Relaxed structures: InVCGe

In a sheet of InVCGe, a fraction x of the In atoms was replaced by Ga. Every composition used one cell of 12 atoms with 3 of these sites, and the atoms and the in-plane lattice relaxed.

A sheet of InVCGe, relaxed in r2SCAN (VASP):
12
Lattice="-4.4438 2.5656 0 0 -5.1313 0 0 0 17.8679" pbc="T T F"
Ge -1.481 -2.566 6.467
Ge -2.963 0 6.467
Ge 0 0 6.467
C -2.963 -1.71 7.886
C 0 -1.71 7.886
C -1.481 0.855 7.886
V -1.481 -2.566 8.994
V -2.963 0 8.994
V 0 0 8.994
In -2.963 -1.71 11.424
In 0 -1.71 11.424
In -1.481 0.855 11.424

A sheet of InVCGe, relaxed in PBEsol (VASP):
12
Lattice="-4.4128 2.5477 0 0 -5.0955 0 0 0 17.8679" pbc="T T F"
Ge -1.471 -2.548 6.471
Ge -2.942 0 6.471
Ge 0 0 6.471
C -2.942 -1.698 7.899
C 0 -1.698 7.899
C -1.471 0.849 7.899
V -1.471 -2.548 9
V -2.942 0 9
V 0 0 9
In -2.942 -1.698 11.401
In 0 -1.698 11.401
In -1.471 0.849 11.401

A sheet of In2GaV3C3Ge3, relaxed in r2SCAN (VASP):
12
Lattice="-4.3964 2.5383 0 0 -5.0765 0 0 0 17.8887" pbc="T T F"
Ge -4.393 -2.536 6.498
Ge -1.469 -2.536 6.498
Ge -2.931 -0.004 6.498
C -2.931 -1.692 7.914
C 0 -1.692 7.912
C -1.465 0.846 7.912
V -1.462 -2.54 9.036
V -2.931 0.004 9.036
V -0.004 -0.002 9.036
Ga -2.931 -1.692 11.151
In 0 -1.692 11.493
In -1.465 0.846 11.493

A sheet of In2GaV3C3Ge3, relaxed in PBEsol (VASP):
12
Lattice="-4.3681 2.5219 0 0 -5.0439 0 0 0 17.8887" pbc="T T F"
Ge -4.364 -2.52 6.502
Ge -1.46 -2.52 6.502
Ge -2.912 -0.004 6.502
C -2.912 -1.681 7.929
C 0 -1.681 7.924
C -1.456 0.841 7.924
V -1.451 -2.525 9.041
V -2.912 0.006 9.041
V -0.005 -0.003 9.041
Ga -2.912 -1.681 11.133
In 0 -1.681 11.469
In -1.456 0.841 11.469

A sheet of InGa2V3C3Ge3, relaxed in r2SCAN (VASP):
12
Lattice="-4.3574 2.5158 0 0 -5.0315 0 0 0 17.8033" pbc="T T F"
Ge -1.452 -2.514 6.479
Ge -2.906 -0.001 6.479
Ge -4.356 2.515 6.479
C -2.905 -1.677 7.885
C 0 -1.677 7.885
C -1.452 0.839 7.888
V -1.452 -2.518 9.027
V -2.903 0.001 9.027
V -0.002 0.001 9.027
Ga -2.905 -1.677 11.181
Ga 0 -1.677 11.181
In -1.452 0.839 11.48

A sheet of InGa2V3C3Ge3, relaxed in PBEsol (VASP):
12
Lattice="-4.3308 2.5004 0 0 -5.0008 0 0 0 17.8033" pbc="T T F"
Ge -1.444 -2.498 6.481
Ge -2.889 -0.001 6.481
Ge -4.329 2.499 6.481
C -2.887 -1.667 7.897
C 0 -1.667 7.897
C -1.444 0.833 7.896
V -1.444 -2.504 9.029
V -2.884 0.002 9.029
V -0.003 0.002 9.029
Ga -2.887 -1.667 11.166
Ga 0 -1.667 11.166
In -1.444 0.833 11.459

A sheet of GaVCGe, relaxed in r2SCAN (VASP):
12
Lattice="-4.3257 2.4975 0 0 -4.9949 0 0 0 17.7179" pbc="T T F"
Ge -1.442 -2.497 6.464
Ge -2.884 0 6.464
Ge 0 0 6.464
C -2.884 -1.665 7.859
C 0 -1.665 7.859
C -1.442 0.832 7.859
V -1.442 -2.497 9.019
V -2.884 0 9.019
V 0 0 9.019
Ga -2.884 -1.665 11.174
Ga 0 -1.665 11.174
Ga -1.442 0.832 11.174

A sheet of GaVCGe, relaxed in PBEsol (VASP):
12
Lattice="-4.3014 2.4834 0 0 -4.9668 0 0 0 17.7179" pbc="T T F"
Ge -1.434 -2.483 6.464
Ge -2.868 0 6.464
Ge 0 0 6.464
C -2.868 -1.656 7.87
C 0 -1.656 7.87
C -1.434 0.828 7.87
V -1.434 -2.483 9.02
V -2.868 0 9.02
V 0 0 9.02
Ga -2.868 -1.656 11.164
Ga 0 -1.656 11.164
Ga -1.434 0.828 11.164
